Relaxed structures: Kr

Hydrostatic pressure was applied to Kr. The atoms and the lattice relaxed at each pressure.

Kr (Fm-3m), at 1 GPa, relaxed in HSE06+D3 (VASP):
{"group": "Fm-3m", "cell": {"a": 5.54}, "sites": [["Kr", "4a", 0, 0, 0]]}

Kr (Fm-3m), at 1 GPa, relaxed in rVV10 (our DFT code):
{"group": "Fm-3m", "cell": {"a": 5.309}, "sites": [["Kr", "4a", 0, 0, 0]]}

Kr (Fm-3m), at 1 GPa, relaxed in r2SCAN+D3(BJ) (our DFT code):
{"group": "Fm-3m", "cell": {"a": 5.384}, "sites": [["Kr", "4a", 0, 0, 0]]}
